Relaxed structures: YSc3Al2N6

The amount of O in YSc3Al2N6 was varied, by putting it in place of one N atom (next to 1 Al and 5 Sc) in cells of 48, 24 and 12 atoms. In each cell the atoms and the lattice relaxed.

YSc3Al2N6 (Cm), relaxed in r2SCAN:
{"group": "Cm", "cell": {"a": 16.253, "b": 3.132, "c": 5.459, "beta": 108.83}, "sites": [["Al", "2a", 0.1673, 0, 0.8335], ["Al", "2a", 0.33, 0.5, 0.155], ["N", "2a", 0.0803, 0, 0.4237], ["N", "2a", 0.0863, 0.5, 0.9033], ["N", "2a", 0.2484, 0.5, 0.7766], ["N", "2a", 0.2596, 0, 0.2296], ["N", "2a", 0.413, 0, 0.0838], ["N", "2a", 0.4138, 0.5, 0.5862], ["Sc", "2a", 0.3348, 0, 0.6784], ["Sc", "2a", 0.4973, 0, 0.4989], ["Sc", "2a", 0.4986, 0.5, 0.9986], ["Y", "2a", 0.1706, 0.5, 0.3322]]}

O substituting for N (next to 1 Al and 5 Sc) in YSc3Al2N6 (Cm), 4.17% O, relaxed in r2SCAN:
48
Lattice="-1.8782 -6.2384 5.1483 -1.8802 6.2348 5.1431 -8.2182 -1.5579 0.0852" pbc="T T T"
Sc -0.029 -0.003 0.052
N -7.277 -0.005 1.401
N -1.819 -0.001 1.365
N -4.616 -1.561 1.473
Al -3.683 -3.12 2.589
Al -6.364 -1.559 2.6
Al -3.675 0.002 2.589
Al -6.356 1.583 2.597
Sc -9.131 -3.12 2.689
Sc -9.125 0 2.688
N -5.615 -3.123 3.692
N -5.617 0.005 3.69
N -5.65 3.134 3.698
N -2.791 -4.686 3.775
N -2.798 -1.557 3.763
N -2.798 1.564 3.761
N -8.246 -4.693 3.99
N -8.232 -1.559 3.977
N -8.24 1.575 3.983
Y -4.667 -4.683 5.114
Y -4.657 -1.558 5.107
Y -4.66 1.563 5.109
Y -4.676 4.67 5.117
Sc -10.079 -4.68 5.239
Sc -7.389 -3.123 5.223
Sc -10.066 -1.559 5.249
Sc -7.386 0.006 5.223
Sc -10.08 1.561 5.24
Sc -7.399 -6.217 5.287
Sc -7.4 3.097 5.283
N -3.707 -3.113 6.529
N -3.705 0.002 6.538
N -9.155 3.118 6.547
N -3.696 3.106 6.52
N -6.483 -4.686 6.624
N -9.139 -3.105 6.568
N -6.448 -1.562 6.62
N -9.137 -0.021 6.57
N -6.483 1.563 6.624
Al -5.501 -3.126 7.716
Al -8.102 -1.558 7.66
Al -5.493 0.001 7.718
Al -8.233 1.533 7.741
Sc -11.009 -3.134 7.825
Sc -11.013 0.018 7.822
N -7.531 -0.019 8.849
N -4.663 -1.554 8.921
O -10.198 -1.562 9.19

O substituting for N (next to 1 Al and 5 Sc) in YSc3Al2N6 (Cm), 4.17% O, relaxed in PBEsol:
48
Lattice="-1.8625 -6.2202 5.1117 -1.8648 6.2161 5.1059 -8.1755 -1.553 0.0753" pbc="T T T"
Sc -0.027 -0.003 0.046
N -7.243 -0.005 1.378
N -1.802 -0.001 1.351
N -4.59 -1.556 1.453
Al -3.651 -3.11 2.565
Al -6.352 -1.554 2.587
Al -3.645 0.001 2.564
Al -6.347 1.573 2.584
Sc -9.076 -3.111 2.659
Sc -9.072 0.001 2.657
N -5.585 -3.113 3.671
N -2.769 -1.553 3.738
N -5.587 0.004 3.669
N -2.769 1.559 3.737
N -5.616 3.123 3.676
N -2.762 -4.672 3.752
N -8.187 -4.678 3.944
N -8.178 -1.555 3.934
N -8.185 1.568 3.939
Y -4.635 -4.668 5.073
Y -4.626 -1.553 5.066
Y -4.629 1.556 5.067
Y -4.644 4.657 5.075
Sc -7.35 -6.199 5.248
Sc -10.021 -4.665 5.19
Sc -7.341 -3.113 5.189
Sc -10.011 -1.554 5.197
Sc -7.34 0.005 5.188
Sc -10.022 1.556 5.189
Sc -7.351 3.088 5.244
N -9.091 -3.095 6.509
N -3.671 -3.103 6.475
N -9.09 -0.021 6.51
N -3.67 0.001 6.482
N -9.106 3.109 6.487
N -3.664 3.096 6.469
N -6.443 -4.671 6.567
N -6.412 -1.558 6.564
N -6.443 1.557 6.567
Al -8.082 -1.555 7.61
Al -5.469 -3.117 7.659
Al -5.466 0.001 7.661
Al -8.209 1.534 7.692
Sc -10.941 -3.124 7.758
Sc -10.943 0.015 7.754
N -7.48 -0.018 8.789
N -4.62 -1.55 8.861
O -10.116 -1.558 9.102

O substituting for N (next to 1 Al and 5 Sc) in YSc3Al2N6 (Cm), 8.33% O, relaxed in r2SCAN:
24
Lattice="-0.0025 -6.2107 -0.0032 1.906 3.1035 -5.1573 6.3373 1.5577 5.0422" pbc="T T T"
Sc 1.924 3.102 -5.132
N 2.856 -1.559 -3.821
N 2.859 1.558 -3.821
Al 3.765 0.002 -2.661
Al 3.892 3.104 -2.732
Sc 0.972 -1.541 -2.55
Sc 0.978 1.538 -2.549
N 4.451 -1.565 -1.555
N 4.438 1.57 -1.545
O 1.78 -3.105 -1.193
N 1.851 -0.002 -1.241
Y 5.443 -3.101 -0.151
Y 5.453 0.001 -0.165
Sc 8.219 1.557 -0.067
Sc 2.712 -4.669 0.011
Sc 2.713 -1.541 0.016
N 6.394 -1.548 1.284
N 6.408 1.554 1.276
N 3.626 -3.105 1.384
N 3.642 0.003 1.363
Al 4.632 -1.557 2.456
Al 4.605 1.565 2.463
N 5.424 -3.094 3.657
N 5.424 -0.005 3.659

O substituting for N (next to 1 Al and 5 Sc) in YSc3Al2N6 (Cm), 8.33% O, relaxed in PBEsol:
24
Lattice="-0.003 -6.1955 -0.0034 1.8853 3.0958 -5.1182 6.3065 1.5547 5.0186" pbc="T T T"
Sc 1.902 3.095 -5.099
N 2.826 -1.557 -3.795
N 2.828 1.554 -3.795
Al 3.833 3.098 -2.697
Al 3.706 0.002 -2.622
Sc 0.964 -1.539 -2.535
Sc 0.97 1.536 -2.533
N 4.428 -1.56 -1.53
N 4.419 1.566 -1.523
O 1.789 -3.097 -1.199
N 1.854 -0.001 -1.242
Y 5.42 0.001 -0.151
Y 5.41 -3.092 -0.136
Sc 8.169 1.554 -0.058
Sc 2.699 -4.656 0.021
Sc 2.7 -1.538 0.026
N 6.366 -1.543 1.281
N 6.38 1.551 1.273
N 3.6 -3.097 1.375
N 3.616 0.003 1.355
Al 4.588 -1.551 2.455
Al 4.569 1.56 2.461
N 5.406 -3.085 3.648
N 5.405 -0.004 3.65

O substituting for N (next to 1 Al and 5 Sc) in YSc3Al2N6 (Cm), 16.7% O, relaxed in r2SCAN:
12
Lattice="0 -3.085 0 -1.9462 0 5.1836 -6.3363 1.5425 -5.0143" pbc="T T T"
N -5.377 0 -3.667
Al -4.365 -1.543 -2.598
Sc -7.291 0 -2.392
N -3.885 0 -1.396
O -6.5 -1.543 -1.024
Y -2.802 -1.543 -0.042
Sc -0.025 0 0.06
Sc -5.55 0 0.176
N -1.862 0 1.42
N -4.627 -1.543 1.526
Al -3.583 0 2.577
N -2.856 -1.543 3.785

O substituting for N (next to 1 Al and 5 Sc) in YSc3Al2N6 (Cm), 16.7% O, relaxed in PBEsol:
12
Lattice="0 -3.0782 0 -1.9202 0 5.1434 -6.3026 1.5391 -4.9945" pbc="T T T"
N -5.354 0 -3.659
Al -4.365 -1.539 -2.582
Sc -7.244 0 -2.396
N -3.842 0 -1.395
O -6.433 -1.539 -1.048
Y -2.78 -1.539 -0.04
Sc -0.024 0 0.054
Sc -5.506 0 0.163
N -1.837 0 1.403
N -4.596 -1.539 1.497
Al -3.577 0 2.563
N -2.818 -1.539 3.762
